K2SF6 (Fm-3m)

This crystal was derived from K2SCl6 (Fm-3m) by replacing Cl by F.

HSE06: hybrid DFT (VASP), gave the structure
r2SCAN: meta-GGA DFT (VASP), relaxed for itself
PET-MAD-S 1.6: machine-learned potential, relaxed for itself
HLE17: meta-GGA DFT (VASP), at the HSE06 geometry

Computing times, on virtual CPUs of a shared Intel Xeon server
Method | k-points | One run
HSE06 (VASP) | 3×3×3 | 5.6 min on 2 CPUs
r2SCAN (VASP) | 5×5×5 | 3.4 min on 1 CPU
HLE17 (VASP) | 5×5×5 | 13 min on 1 CPU
PET-MAD-S 1.6 | n/a | under 1 s on 1 CPU
One run is the wall time to compute the 9-atom cell from scratch, at fixed geometry with those k-points, plus any analysis of its bands, orbitals and charges, which differs between methods. Semilocal runs correct the energies, forces and stresses of HSE06 (VASP) for a coarse k-mesh, and a single run's time leaves them out.

A machine-learned potential finds that this structure, once disturbed, distorts and gains at least 8 meV per atom. The formation energy's elemental references include the S8 molecule. HLE17 is the meta-GGA TPSS with its exchange raised by a quarter and its correlation halved, for band gaps. The HSE06 k-mesh is coarse, which can put its gap about 0.05 eV off.

The crystal is cubic, Fm-3m (No. 225), with a = 8.324 Å. Its sites are S 4a (0, 0, 0); F 24e (0, 0, 0.221); K 8c (1/4, 1/4, 1/4). S has 6 F at 1.84 Å.

Property | Method and value
Band gap (eV) | HSE06 gives 5.09, r2SCAN gives 3.97, HLE17 gives 4.28
Formation energy (eV/atom) | HSE06 gives −2.087, r2SCAN gives −2.243, PET-MAD-S 1.6 gives −2.274
Volume per atom (Å³) | HSE06 gives 16.02, r2SCAN gives 15.03, PET-MAD-S 1.6 gives 14.88
Bulk modulus (GPa) | PET-MAD-S 1.6 gives 23
Harmonic-mean electron mass (m_e) | r2SCAN gives 1.376, HLE17 gives 2.264
Shear modulus (GPa) | PET-MAD-S 1.6 gives 12
Debye temperature from elasticity (K) | PET-MAD-S 1.6 gives 277

In HSE06 the gap is indirect.

At 0 K, PBEsol in the program Quantum ESPRESSO finds no imaginary vibration at the zone centre, though PET-MAD-S 1.6 finds it unstable, with imaginary vibration in a supercell of 72 atoms (down to 92i cm⁻¹).